Relaxed structures: Mg2La3In

Films of Mg2La3In were cut with (110) or (101) faces. Each has the bulk's composition, and bare surfaces. Indices refer to the conventional cell of the ordered crystal (P4/mmm). On the cubic axes of the simpler crystal in which Mg and In aren't told apart, (110) is of the type {110} and (101) is of the type {310}. The in-plane lattice was held at the bulk's, and all atoms relaxed.

Mg2La3In (P4/mmm), relaxed in r2SCAN+SOC:
{"group": "P4/mmm", "cell": {"a": 3.97, "c": 11.964}, "sites": [["In", "1d", 0.5, 0.5, 0.5], ["La", "1a", 0, 0, 0], ["La", "2g", 0, 0, 0.3366], ["Mg", "2h", 0.5, 0.5, 0.164]]}

The (110) surface of Mg2La3In (P4/mmm), 13.8 Å film, relaxed in r2SCAN:
30
Lattice="11.9716 0 0 0 5.6133 0 0 0 24.0318" pbc="T T F"
In 5.986 0 6.279
Mg 2.077 0 6.486
Mg 9.895 0 6.486
La 0 2.807 6.459
La 4.33 2.807 6.587
La 7.641 2.807 6.587
La 0 0 9.195
Mg 1.969 2.807 9.153
Mg 10.003 2.807 9.153
La 4.04 0 9.256
La 7.931 0 9.256
In 5.986 2.807 9.41
Mg 1.918 0 12.016
In 5.986 0 12.016
Mg 10.054 0 12.016
La 0 2.807 12.016
La 3.933 2.807 12.016
La 8.039 2.807 12.016
In 5.986 2.807 14.622
La 0 0 14.837
La 4.04 0 14.776
La 7.931 0 14.776
Mg 1.969 2.807 14.879
Mg 10.003 2.807 14.879
La 4.33 2.807 17.445
La 7.641 2.807 17.445
Mg 2.077 0 17.546
Mg 9.895 0 17.546
La 0 2.807 17.572
In 5.986 0 17.752

The (110) surface of Mg2La3In (P4/mmm), 13.8 Å film, relaxed in PBEsol:
30
Lattice="11.7356 0 0 0 5.5157 0 0 0 24.0318" pbc="T T F"
In 5.868 0 6.41
Mg 2.029 0 6.536
Mg 9.706 0 6.536
La 0 2.758 6.586
La 4.148 2.758 6.645
La 7.588 2.758 6.645
La 0 0 9.236
Mg 1.939 2.758 9.236
Mg 9.797 2.758 9.236
La 3.946 0 9.303
La 7.79 0 9.303
In 5.868 2.758 9.394
Mg 1.888 0 12.016
In 5.868 0 12.016
Mg 9.848 0 12.016
La 0 2.758 12.016
La 3.89 2.758 12.016
La 7.846 2.758 12.016
In 5.868 2.758 14.637
La 3.946 0 14.729
La 7.79 0 14.729
La 0 0 14.796
Mg 1.939 2.758 14.796
Mg 9.797 2.758 14.796
La 0 2.758 17.445
La 4.148 2.758 17.386
La 7.588 2.758 17.386
Mg 2.029 0 17.496
Mg 9.706 0 17.496
In 5.868 0 17.621

The (110) surface of Mg2La3In (P4/mmm), 13.8 Å film, relaxed in r2SCAN+SOC:
30
Lattice="11.9618 0 0 0 5.6144 0 0 0 24.0318" pbc="T T F"
In 5.981 0 6.283
Mg 2.075 0 6.484
Mg 9.887 0 6.484
La 0 2.807 6.459
La 4.323 2.807 6.584
La 7.639 2.807 6.584
La 0 0 9.195
Mg 1.968 2.807 9.154
Mg 9.994 2.807 9.154
La 4.037 0 9.256
La 7.925 0 9.256
In 5.981 2.807 9.406
Mg 1.917 0 12.016
In 5.981 0 12.016
Mg 10.045 0 12.016
La 0 2.807 12.016
La 3.932 2.807 12.016
La 8.03 2.807 12.016
In 5.981 2.807 14.626
La 0 0 14.837
La 4.037 0 14.776
La 7.925 0 14.776
Mg 1.968 2.807 14.878
Mg 9.994 2.807 14.878
La 4.323 2.807 17.448
La 7.639 2.807 17.448
Mg 2.075 0 17.548
Mg 9.887 0 17.548
La 0 2.807 17.573
In 5.981 0 17.749

The (101) surface of Mg2La3In (P4/mmm), 14.8 Å film, relaxed in r2SCAN:
24
Lattice="12.6125 0 0 0 3.9692 0 0 0 26.5921" pbc="T T F"
Mg 1.813 1.985 6.368
La 7.219 0 6.758
La 11.608 0 7.654
In 4.775 1.985 7.69
Mg 9.056 1.985 8.875
La 2.446 0 8.977
La 6.407 0 10.114
Mg 12.473 1.985 10.216
In 3.904 1.985 11.354
La 10.053 0 11.492
La 1.366 0 12.675
Mg 7.515 1.985 12.718
La 4.972 0 13.918
Mg 11.436 1.985 13.874
La 8.898 0 15.1
In 2.434 1.985 15.239
Mg 6.478 1.985 16.376
La 12.544 0 16.478
La 3.893 0 17.615
Mg 9.895 1.985 17.717
La 7.343 0 18.938
In 1.563 1.985 18.902
La 11.732 0 19.834
Mg 4.525 1.985 20.224

The (101) surface of Mg2La3In (P4/mmm), 14.8 Å film, relaxed in PBEsol:
24
Lattice="12.3667 0 0 0 3.9002 0 0 0 26.5921" pbc="T T F"
Mg 1.73 1.95 6.454
La 7.127 0 6.836
In 4.688 1.95 7.731
La 11.355 0 7.759
La 2.39 0 9.036
Mg 8.859 1.95 8.989
La 6.255 0 10.145
Mg 12.25 1.95 10.279
In 3.815 1.95 11.368
La 9.872 0 11.541
La 1.347 0 12.703
Mg 7.359 1.95 12.69
La 4.868 0 13.889
Mg 11.223 1.95 13.902
La 8.71 0 15.051
In 2.4 1.95 15.224
Mg 6.332 1.95 16.314
La 12.327 0 16.447
La 3.825 0 17.556
Mg 9.723 1.95 17.603
La 7.227 0 18.834
In 1.527 1.95 18.861
La 11.455 0 19.756
Mg 4.486 1.95 20.138

The (101) surface of Mg2La3In (P4/mmm), 14.8 Å film, relaxed in r2SCAN+SOC:
24
Lattice="12.6034 0 0 0 3.97 0 0 0 26.5921" pbc="T T F"
Mg 1.827 1.985 6.369
La 7.216 0 6.723
La 11.602 0 7.646
In 4.795 1.985 7.699
Mg 9.039 1.985 8.853
La 2.459 0 8.98
La 6.397 0 10.141
Mg 12.471 1.985 10.207
In 3.892 1.985 11.367
La 10.043 0 11.469
La 1.356 0 12.671
Mg 7.53 1.985 12.735
La 4.978 0 13.921
Mg 11.408 1.985 13.857
La 8.895 0 15.123
In 2.442 1.985 15.225
Mg 6.466 1.985 16.385
La 12.541 0 16.451
La 3.875 0 17.612
Mg 9.898 1.985 17.739
La 7.336 0 18.946
In 1.54 1.985 18.893
La 11.722 0 19.869
Mg 4.507 1.985 20.223
